Relaxed structures: ZrGeO4

In ZrGeO4, a fraction x of the Ge atoms was replaced by Hf. Every composition used one cell of 12 atoms with 2 of these sites, and the atoms and the lattice relaxed.

ZrGeO4 (I41/a), relaxed in vdW-DF2 (VASP):
{"group": "I4_1/a", "origin": 2, "cell": {"a": 4.995, "c": 10.909}, "sites": [["Ge", "4b", 0, 0.25, 0.625], ["O", "16f", 0.1739, 0.4808, 0.2943], ["Zr", "4a", 0, 0.25, 0.125]]}

Zr2HfGeO8 (I-4), relaxed in r2SCAN (VASP):
{"group": "I-4", "cell": {"a": 5.001, "c": 10.472}, "sites": [["Ge", "2b", 0, 0, 0.5], ["Hf", "2c", 0, 0.5, 0.25], ["O", "8g", 0.1953, 0.1995, 0.1602], ["O", "8g", 0.2139, 0.214, 0.4106], ["Zr", "2a", 0, 0, 0], ["Zr", "2d", 0, 0.5, 0.75]]}

Zr2HfGeO8 (I-4), relaxed in vdW-DF2 (VASP):
{"group": "I-4", "cell": {"a": 5.114, "c": 10.777}, "sites": [["Ge", "2b", 0, 0, 0.5], ["Hf", "2c", 0, 0.5, 0.25], ["O", "8g", 0.1948, 0.1986, 0.1621], ["O", "8g", 0.2156, 0.7835, 0.5879], ["Zr", "2a", 0, 0, 0], ["Zr", "2d", 0, 0.5, 0.75]]}

Zr2HfGeO8 (I-4), relaxed in LDA (GPAW):
{"group": "I-4", "cell": {"a": 4.946, "c": 10.284}, "sites": [["Ge", "2b", 0, 0, 0.5], ["Hf", "2c", 0, 0.5, 0.25], ["O", "8g", 0.1983, 0.7998, 0.8422], ["O", "8g", 0.2124, 0.2196, 0.408], ["Zr", "2a", 0, 0, 0], ["Zr", "2d", 0, 0.5, 0.75]]}

ZrHfO4 (I41/a), relaxed in vdW-DF2 (VASP):
{"group": "I4_1/a", "origin": 2, "cell": {"a": 5.179, "c": 10.77}, "sites": [["Hf", "4b", 0, 0.25, 0.625], ["O", "16f", 0.2445, 0.0001, 0.7189], ["Zr", "4a", 0, 0.25, 0.125]]}
